Relaxed structures: CoCu5

A uniaxial stress strained CoCu5 along [001]. Positive strain is tensile. The atoms and the rest of the lattice relaxed, so that the only stress is the imposed one.

CoCu5 (P4/mmm), spin-polarized, relaxed in HSE06:
{"group": "P4/mmm", "cell": {"a": 2.541, "c": 11.209}, "sites": [["Co", "1a", 0, 0, 0], ["Cu", "1d", 0.5, 0.5, 0.5], ["Cu", "2g", 0, 0, 0.3364], ["Cu", "2h", 0.5, 0.5, 0.1709]]}

CoCu5 (P4/mmm), +0.75% uniaxial strain along [001], spin-polarized, relaxed in r2SCAN:
{"group": "P4/mmm", "cell": {"a": 2.482, "c": 11.094}, "sites": [["Co", "1a", 0, 0, 0], ["Cu", "1d", 0.5, 0.5, 0.5], ["Cu", "2g", 0, 0, 0.3341], ["Cu", "2h", 0.5, 0.5, 0.1675]]}

CoCu5 (P4/mmm), +0.75% uniaxial strain along [001], spin-polarized, relaxed in PBEsol:
{"group": "P4/mmm", "cell": {"a": 2.478, "c": 10.931}, "sites": [["Co", "1a", 0, 0, 0], ["Cu", "1d", 0.5, 0.5, 0.5], ["Cu", "2g", 0, 0, 0.3329], ["Cu", "2h", 0.5, 0.5, 0.165]]}

CoCu5 (P4/mmm), +1.5% uniaxial strain along [001], spin-polarized, relaxed in r2SCAN:
{"group": "P4/mmm", "cell": {"a": 2.476, "c": 11.176}, "sites": [["Co", "1a", 0, 0, 0], ["Cu", "1d", 0.5, 0.5, 0.5], ["Cu", "2g", 0, 0, 0.3341], ["Cu", "2h", 0.5, 0.5, 0.1675]]}

CoCu5 (P4/mmm), +1.5% uniaxial strain along [001], spin-polarized, relaxed in PBEsol:
{"group": "P4/mmm", "cell": {"a": 2.471, "c": 11.012}, "sites": [["Co", "1a", 0, 0, 0], ["Cu", "1d", 0.5, 0.5, 0.5], ["Cu", "2g", 0, 0, 0.3329], ["Cu", "2h", 0.5, 0.5, 0.165]]}

CoCu5 (P4/mmm), +2.25% uniaxial strain along [001], spin-polarized, relaxed in r2SCAN:
{"group": "P4/mmm", "cell": {"a": 2.47, "c": 11.259}, "sites": [["Co", "1a", 0, 0, 0], ["Cu", "1d", 0.5, 0.5, 0.5], ["Cu", "2g", 0, 0, 0.3341], ["Cu", "2h", 0.5, 0.5, 0.1674]]}

CoCu5 (P4/mmm), +2.25% uniaxial strain along [001], spin-polarized, relaxed in PBEsol:
{"group": "P4/mmm", "cell": {"a": 2.464, "c": 11.093}, "sites": [["Co", "1a", 0, 0, 0], ["Cu", "1d", 0.5, 0.5, 0.5], ["Cu", "2g", 0, 0, 0.3329], ["Cu", "2h", 0.5, 0.5, 0.165]]}

CoCu5 (P4/mmm), +2.25% uniaxial strain along [001], spin-polarized, relaxed in HSE06:
{"group": "P4/mmm", "cell": {"a": 2.522, "c": 11.467}, "sites": [["Co", "1a", 0, 0, 0], ["Cu", "1d", 0.5, 0.5, 0.5], ["Cu", "2g", 0, 0, 0.3363], ["Cu", "2h", 0.5, 0.5, 0.1706]]}

CoCu5 (P4/mmm), +2.25% uniaxial strain along [001], other dimensions held, spin-polarized, relaxed in r2SCAN:
{"group": "P4/mmm", "cell": {"a": 2.489, "c": 11.259}, "sites": [["Co", "1a", 0, 0, 0], ["Cu", "1d", 0.5, 0.5, 0.5], ["Cu", "2g", 0, 0, 0.3341], ["Cu", "2h", 0.5, 0.5, 0.1674]]}

CoCu5 (P4/mmm), +2.25% uniaxial strain along [001], other dimensions held, spin-polarized, relaxed in PBEsol:
{"group": "P4/mmm", "cell": {"a": 2.485, "c": 11.093}, "sites": [["Co", "1a", 0, 0, 0], ["Cu", "1d", 0.5, 0.5, 0.5], ["Cu", "2g", 0, 0, 0.3328], ["Cu", "2h", 0.5, 0.5, 0.1649]]}
